Relaxed structures: Sb2SeTe2

In Sb2SeTe2, one Sb atom in 14 was replaced by Y or Lu. All runs used one cell of 35 atoms, in which the atoms and the lattice relaxed.

Sb2SeTe2 (R-3m), relaxed in optB88-vdW (SIESTA):
{"group": "R-3m", "cell": {"a": 4.301, "c": 30.525}, "sites": [["Sb", "6c", 0, 0, 0.3932], ["Se", "3a", 0, 0, 0], ["Te", "6c", 0, 0, 0.2159]]}

Y substituting for Sb in Sb2SeTe2 (R-3m), 1 in 14, relaxed in HSE06+D3 (VASP):
{"group": "R3", "cell": {"a": 11.063, "c": 30.455}, "sites": [["Sb", "3a", 0, 0, 0.7509], ["Sb", "9b", 0.0433, 0.8048, 0.2024], ["Sb", "9b", 0.0502, 0.8113, 0.4175], ["Sb", "9b", 0.1448, 0.4272, 0.5356], ["Sb", "9b", 0.1499, 0.4301, 0.7507], ["Se", "3a", 0, 0, 0.1416], ["Se", "9b", 0.0459, 0.8084, 0.8092], ["Se", "9b", 0.1497, 0.4363, 0.1439], ["Te", "3a", 0, 0, 0.3609], ["Te", "3a", 0, 0, 0.9241], ["Te", "9b", 0.0482, 0.8056, 0.5912], ["Te", "9b", 0.0484, 0.8111, 0.0283], ["Te", "9b", 0.1404, 0.4295, 0.9245], ["Te", "9b", 0.1424, 0.4296, 0.3611], ["Y", "3a", 0, 0, 0.5294]]}

Y substituting for Sb in Sb2SeTe2 (R-3m), 1 in 14, relaxed in rVV10 (our DFT code):
{"group": "R3", "cell": {"a": 11.376, "c": 30.44}, "sites": [["Sb", "3a", 0, 0, 0.2502], ["Sb", "9b", 0.0514, 0.24, 0.129], ["Sb", "9b", 0.0527, 0.2367, 0.9173], ["Sb", "9b", 0.1386, 0.7109, 0.4623], ["Sb", "9b", 0.1436, 0.7166, 0.2511], ["Se", "3a", 0, 0, 0.8581], ["Se", "9b", 0.0468, 0.2307, 0.5225], ["Se", "9b", 0.1417, 0.713, 0.8574], ["Te", "3a", 0, 0, 0.0728], ["Te", "3a", 0, 0, 0.6421], ["Te", "9b", 0.0452, 0.2378, 0.7391], ["Te", "9b", 0.046, 0.2366, 0.3084], ["Te", "9b", 0.1434, 0.7137, 0.0735], ["Te", "9b", 0.1444, 0.7151, 0.6413], ["Y", "3a", 0, 0, 0.4711]]}

Y substituting for Sb in Sb2SeTe2 (R-3m), 1 in 14, relaxed in r2SCAN+D3(BJ) (our DFT code):
{"group": "R3", "cell": {"a": 11.131, "c": 30.606}, "sites": [["Sb", "3a", 0, 0, 0.1796], ["Sb", "9b", 0.0436, 0.805, 0.631], ["Sb", "9b", 0.0502, 0.8113, 0.846], ["Sb", "9b", 0.1445, 0.427, 0.9642], ["Sb", "9b", 0.1498, 0.4298, 0.1794], ["Se", "3a", 0, 0, 0.5703], ["Se", "9b", 0.0458, 0.8083, 0.2378], ["Se", "9b", 0.1502, 0.4366, 0.5726], ["Te", "3a", 0, 0, 0.3525], ["Te", "3a", 0, 0, 0.7894], ["Te", "9b", 0.0481, 0.806, 0.0196], ["Te", "9b", 0.0483, 0.811, 0.4569], ["Te", "9b", 0.1404, 0.4294, 0.3531], ["Te", "9b", 0.1426, 0.4297, 0.7896], ["Y", "3a", 0, 0, 0.958]]}

Y substituting for Sb in Sb2SeTe2 (R-3m), 1 in 14, relaxed in optB88-vdW (SIESTA):
{"group": "R3", "cell": {"a": 11.378, "c": 30.664}, "sites": [["Sb", "3a", 0, 0, 0.1067], ["Sb", "9b", 0.0511, 0.2401, 0.9868], ["Sb", "9b", 0.0515, 0.2368, 0.7739], ["Sb", "9b", 0.1392, 0.7117, 0.3199], ["Sb", "9b", 0.1435, 0.7165, 0.1079], ["Se", "3a", 0, 0, 0.715], ["Se", "9b", 0.0468, 0.2294, 0.3794], ["Se", "9b", 0.1415, 0.713, 0.7145], ["Te", "3a", 0, 0, 0.4988], ["Te", "3a", 0, 0, 0.9307], ["Te", "9b", 0.0456, 0.238, 0.5968], ["Te", "9b", 0.0459, 0.2366, 0.1649], ["Te", "9b", 0.1438, 0.7141, 0.4979], ["Te", "9b", 0.1443, 0.7136, 0.9315], ["Y", "3a", 0, 0, 0.3284]]}

Lu substituting for Sb in Sb2SeTe2 (R-3m), 1 in 14, relaxed in HSE06+D3 (VASP):
{"group": "R3", "cell": {"a": 11.053, "c": 30.416}, "sites": [["Lu", "3a", 0, 0, 0.471], ["Sb", "3a", 0, 0, 0.2491], ["Sb", "9b", 0.0511, 0.2398, 0.1309], ["Sb", "9b", 0.0534, 0.2367, 0.916], ["Sb", "9b", 0.1383, 0.7105, 0.4642], ["Sb", "9b", 0.1449, 0.7169, 0.249], ["Se", "3a", 0, 0, 0.8584], ["Se", "9b", 0.0463, 0.2285, 0.5223], ["Se", "9b", 0.1418, 0.7128, 0.8575], ["Te", "3a", 0, 0, 0.0757], ["Te", "3a", 0, 0, 0.6392], ["Te", "9b", 0.0446, 0.2375, 0.742], ["Te", "9b", 0.0463, 0.2373, 0.3057], ["Te", "9b", 0.1417, 0.7141, 0.0761], ["Te", "9b", 0.144, 0.7148, 0.6385]]}

Lu substituting for Sb in Sb2SeTe2 (R-3m), 1 in 14, relaxed in rVV10 (our DFT code):
{"group": "R3", "cell": {"a": 11.363, "c": 30.421}, "sites": [["Lu", "3a", 0, 0, 0.043], ["Sb", "3a", 0, 0, 0.8216], ["Sb", "9b", 0.0516, 0.2404, 0.7004], ["Sb", "9b", 0.0528, 0.2368, 0.4888], ["Sb", "9b", 0.1388, 0.7115, 0.0338], ["Sb", "9b", 0.144, 0.7167, 0.8223], ["Se", "3a", 0, 0, 0.4295], ["Se", "9b", 0.046, 0.2276, 0.0934], ["Se", "9b", 0.1417, 0.7134, 0.4288], ["Te", "3a", 0, 0, 0.2136], ["Te", "3a", 0, 0, 0.644], ["Te", "9b", 0.0459, 0.2381, 0.3104], ["Te", "9b", 0.0461, 0.2369, 0.8798], ["Te", "9b", 0.1437, 0.7145, 0.2128], ["Te", "9b", 0.1464, 0.7128, 0.6457]]}

Lu substituting for Sb in Sb2SeTe2 (R-3m), 1 in 14, relaxed in r2SCAN+D3(BJ) (our DFT code):
{"group": "R3", "cell": {"a": 11.115, "c": 30.576}, "sites": [["Lu", "3a", 0, 0, 0.3285], ["Sb", "3a", 0, 0, 0.1061], ["Sb", "9b", 0.0511, 0.2402, 0.988], ["Sb", "9b", 0.0536, 0.237, 0.773], ["Sb", "9b", 0.1386, 0.7111, 0.3214], ["Sb", "9b", 0.1449, 0.7169, 0.1062], ["Se", "3a", 0, 0, 0.7154], ["Se", "9b", 0.0462, 0.2271, 0.3792], ["Se", "9b", 0.1415, 0.7129, 0.7146], ["Te", "3a", 0, 0, 0.4965], ["Te", "3a", 0, 0, 0.9329], ["Te", "9b", 0.0452, 0.2377, 0.5991], ["Te", "9b", 0.0463, 0.2371, 0.1628], ["Te", "9b", 0.1433, 0.7137, 0.9337], ["Te", "9b", 0.1437, 0.7145, 0.4956]]}

Lu substituting for Sb in Sb2SeTe2 (R-3m), 1 in 14, relaxed in optB88-vdW (SIESTA):
{"group": "R3", "cell": {"a": 11.364, "c": 30.637}, "sites": [["Lu", "3a", 0, 0, 0.9573], ["Sb", "3a", 0, 0, 0.1788], ["Sb", "9b", 0.0456, 0.8061, 0.6324], ["Sb", "9b", 0.0499, 0.8106, 0.8447], ["Sb", "9b", 0.1441, 0.4262, 0.9657], ["Sb", "9b", 0.1479, 0.4297, 0.1784], ["Se", "3a", 0, 0, 0.5707], ["Se", "9b", 0.0467, 0.8084, 0.2378], ["Se", "9b", 0.1529, 0.4404, 0.5736], ["Te", "3a", 0, 0, 0.3552], ["Te", "3a", 0, 0, 0.7869], ["Te", "9b", 0.0461, 0.8137, 0.0202], ["Te", "9b", 0.0469, 0.8099, 0.4545], ["Te", "9b", 0.1414, 0.4284, 0.3557], ["Te", "9b", 0.1425, 0.4296, 0.7874]]}
